Crystal record: Mg3CdHf4Pt6 (Pm)

This crystal was derived from Mg2Hf2Pt3 (R3m) by replacing 25% of the Mg by Cd in an ordered pattern.

Method
We optimised the atoms and lattice with plane-wave r2SCAN, keeping the symmetry. For comparison we relaxed it with PBEsol and the machine-learned potential PET-MAD-S 1.6.

Computing times, on virtual CPUs of a shared AMD EPYC server
Method | k-points | One run
r2SCAN | 7×5×5 | 3.8 min on 2 CPUs
PBEsol | 7×5×5 | 1.9 min on 2 CPUs
HSE06 | 7×5×5 | 2 min on 16 CPUs
PET-MAD-S 1.6 | n/a | under 1 s on 1 CPU
One run is the wall time to compute the 14-atom cell from scratch, at fixed geometry with those k-points, plus any analysis of its bands, orbitals and charges, which differs between methods.

Properties
Property | r2SCAN | PBEsol | PET-MAD-S 1.6
Formation energy (eV/atom) | −0.915 | −0.808 | −0.918
Volume per atom (Å³) | 18.68 | 18.41 | 18.72
Bulk modulus (GPa) | n/a | n/a | 128

It has no band gap in r2SCAN. It has none in HSE06 either.

Stability
At 0 K, PET-MAD-S 1.6 finds no imaginary vibration in a supercell of 28 atoms. Its r2SCAN energy of mixing from Mg2Hf2Pt3 and Cd2Hf2Pt3 in the R3m structure is +7 meV/atom.

Structure
The crystal is monoclinic (Pm). Its primitive cell in extended XYZ format, in Å:
14
Lattice="-4.531 0 0 0 2.6284 -7.3426 0 -7.8645 0.0074" pbc="T T T"
Cd 0 0 -0.016
Mg -2.266 -1.301 -7.316
Mg 0 -2.626 -3.536
Mg -2.266 -6.546 -3.538
Hf -2.266 -3.935 -5.383
Hf 0 0.006 -5.358
Hf 0 -5.238 -1.797
Hf -2.266 -1.304 -1.787
Pt 0 -2.662 -0.838
Pt -2.266 -6.496 -0.863
Pt -2.266 1.265 -6.308
Pt 0 -2.573 -6.316
Pt 0 -5.233 -4.475
Pt -2.266 -1.32 -4.487